Relaxed structures: TiNi5

The crystal structure of TiNi5 was changed from Cmmm to C2/m or P63/mmc. The composition was held, and the atoms and the lattice relaxed within each structure's symmetry.

TiNi5 (C2/m), relaxed in r2SCAN+rVV10:
{"group": "C2/m", "cell": {"a": 7.91, "b": 3.519, "c": 4.993, "beta": 108.66}, "sites": [["Ni", "2c", 0, 0, 0.5], ["Ni", "4i", 0.1643, 0.5, 0.8243], ["Ni", "4i", 0.1704, 0.5, 0.3364], ["Ti", "2a", 0, 0, 0]]}

TiNi5 (P63/mmc), unstable to distortion according to a learned potential, relaxed in PBEsol:
{"group": "P6_3/mmc", "cell": {"a": 4.574, "c": 15.032}, "sites": [["Ni", "4e", 0, 0, 0.092], ["Ni", "4f", "1/3", "2/3", 0.6255], ["Ni", "6g", 0, 0.5, 0], ["Ni", "6h", 0.1632, 0.3264, 0.75], ["Ti", "4f", "1/3", "2/3", 0.1497]]}

TiNi5 (P63/mmc), unstable to distortion according to a learned potential, relaxed in r2SCAN+rVV10:
{"group": "P6_3/mmc", "cell": {"a": 4.572, "c": 15.033}, "sites": [["Ni", "4e", 0, 0, 0.0918], ["Ni", "4f", "1/3", "2/3", 0.6254], ["Ni", "6g", 0, 0.5, 0], ["Ni", "6h", 0.1631, 0.3262, 0.75], ["Ti", "4f", "1/3", "2/3", 0.1498]]}
